Relaxed structures: Ti3Ta3C4N2

Shear strain was applied to Ti3Ta3C4N2 between [110] and [001]. The strain is the decrease of the right angle between them, in hundredths of a radian. Only the atoms relaxed in the strained cells.

Ti3Ta3C4N2 (P4mm), +1.2% shear strain between [110] and [001], relaxed in PBE (Quantum ESPRESSO):
{"group": "Cm", "cell": {"a": 4.394, "b": 4.394, "c": 13.126, "beta": 90.69}, "sites": [["C", "2a", 0.0003, 0, 0.8341], ["C", "2a", 0.0011, 0.5, 0.001], ["C", "2a", 0.499, 0.5, 0.4984], ["C", "2a", 0.4996, 0, 0.6664], ["N", "2a", 0.001, 0, 0.1676], ["N", "2a", 0.499, 0, 0.3327], ["Ta", "2a", 0.001, 0, 0.9997], ["Ta", "2a", 0.499, 0.5, 0.3347], ["Ta", "2a", 0.4995, 0.5, 0.6664], ["Ti", "2a", 0.0003, 0.5, 0.8336], ["Ti", "2a", 0.001, 0.5, 0.1658], ["Ti", "2a", 0.4991, 0, 0.4996]]}

Ti3Ta3C4N2 (P4mm), +2.4% shear strain between [110] and [001], relaxed in PBE (Quantum ESPRESSO):
{"group": "Cm", "cell": {"a": 4.394, "b": 4.394, "c": 13.126, "beta": 91.38}, "sites": [["C", "2a", 0.0006, 0, 0.8341], ["C", "2a", 0.0021, 0.5, 0.001], ["C", "2a", 0.4981, 0.5, 0.4984], ["C", "2a", 0.4992, 0, 0.6664], ["N", "2a", 0.0019, 0, 0.1676], ["N", "2a", 0.498, 0, 0.3327], ["Ta", "2a", 0.002, 0, 0.9997], ["Ta", "2a", 0.4981, 0.5, 0.3348], ["Ta", "2a", 0.4991, 0.5, 0.6664], ["Ti", "2a", 0.0006, 0.5, 0.8336], ["Ti", "2a", 0.0021, 0.5, 0.1658], ["Ti", "2a", 0.4983, 0, 0.4996]]}

Ti3Ta3C4N2 (P4mm), +3.6% shear strain between [110] and [001], relaxed in PBE (Quantum ESPRESSO):
{"group": "Cm", "cell": {"a": 4.395, "b": 4.394, "c": 13.127, "beta": 92.06}, "sites": [["C", "2a", 0.0012, 0.5, 0.3336], ["C", "2a", 0.0028, 0, 0.5016], ["C", "2a", 0.4969, 0, 0.999], ["C", "2a", 0.4992, 0.5, 0.1659], ["N", "2a", 0.003, 0.5, 0.6674], ["N", "2a", 0.4972, 0.5, 0.8324], ["Ta", "2a", 0.0013, 0, 0.3336], ["Ta", "2a", 0.0028, 0, 0.6652], ["Ta", "2a", 0.4971, 0.5, 0.0003], ["Ti", "2a", 0.0025, 0.5, 0.5004], ["Ti", "2a", 0.4969, 0, 0.8343], ["Ti", "2a", 0.4991, 0, 0.1664]]}
